Relaxed structures: Sn2Re2S7Se

In Sn2Re2S7Se, every Re atom was replaced by Ti or W. Each began in the structure of Sn2Re2S7Se, and the atoms and the lattice relaxed within its symmetry.

Sn2Ti2S7Se (P3m1), unstable to distortion according to a learned potential, relaxed in PBE+D3(BJ) (GPAW):
{"group": "P3m1", "cell": {"a": 3.483, "c": 23.107}, "sites": [["S", "1a", 0, 0, 0.3001], ["S", "1a", 0, 0, 0.4409], ["S", "1a", 0, 0, 0.8144], ["S", "1c", "2/3", "1/3", 0.0622], ["S", "1c", "2/3", "1/3", 0.187], ["S", "1c", "2/3", "1/3", 0.5565], ["S", "1c", "2/3", "1/3", 0.6973], ["Se", "1a", 0, 0, 0.9454], ["Sn", "1a", 0, 0, 0.6268], ["Sn", "1c", "2/3", "1/3", 0.3707], ["Ti", "1a", 0, 0, 0.1246], ["Ti", "1c", "2/3", "1/3", 0.8741]]}
